ScSbS2 (P1)

ScSbS2 was derived from ScBiS2 (P1) by replacing Bi by Sb.

How was it computed?
Our DFT code relaxed the cell in PBEsol, with our DFT code's soft PAW datasets, plane waves to 420 eV, Gaussian smearing of 0.02 eV. A copy was also relaxed with the hybrid HSE06 (VASP) and r2SCAN (our DFT code).

Computing times, on virtual CPUs of a shared AMD EPYC server
Method | k-points | One run
PBEsol (our DFT code) | 7×4×3 | 41 s on 1 CPU
r2SCAN (our DFT code) | 7×4×3 | 47 s on 1 CPU
MGGAC (VASP) | 7×4×3 | not given
r2SCANh (VASP) | 4×2×2 | not given
HSE06 (VASP) | 4×3×2 | not given
One run is the wall time to compute the 8-atom cell from scratch, at fixed geometry with those k-points, plus any analysis of its bands, orbitals and charges, which differs between methods. Semilocal runs correct the energies, forces and stresses of HSE06 (VASP) for a coarse k-mesh, and a single run's time leaves them out.

Spin-orbit coupling is left out of the properties listed below, though the crystal holds Sb. The formation energy's elemental references include the S8 molecule. The HSE06 k-mesh is coarse, which can put its gap about 0.1 eV off.

Where are the atoms?
The crystal is triclinic (P1). Its primitive cell in JSON:
{"lattice_angstrom": [[3.8199, -0.0067, 0.0043], [-0.0551, 6.3317, 0.0046], [-0.9343, -0.5047, 7.9518]], "species": ["S", "S", "S", "S", "Sc", "Sc", "Sb", "Sb"], "fractional": [[0.07, 0.0799, 0.3227], [0.1593, 0.7901, 0.6762], [0.5783, 0.6018, 0.3201], [0.6543, 0.3001, 0.6622], [0.1141, 0.4391, 0.4955], [0.616, 0.9474, 0.5096], [0.0016, 0.9895, 0.0063], [0.4867, 0.6534, 0.0051]]}

What does the calculation predict?
Property | PBEsol | HSE06 | r2SCAN
Band gap (eV) | 0.57 | 1.66 | 1.15
Formation energy (eV/atom) | −1.247 | −1.349 | −1.420
Volume per atom (Å³) | 24.04 | 25.26 | 25.40
Mean static permittivity | n/a | n/a | 16.0
Bulk modulus (GPa) | 40 | n/a | n/a

In PBEsol the gap is indirect; the valence edge is mainly Sb p; the conduction edge is mainly Sc d.

What is known of its stability?
At 0 K, PBEsol finds no imaginary vibration at the zone centre, though r2SCAN finds almost no stiffness against one strain. The machine-learned potential PET-MAD-S 1.6 relaxes the crystal into a higher symmetry, or very nearly so.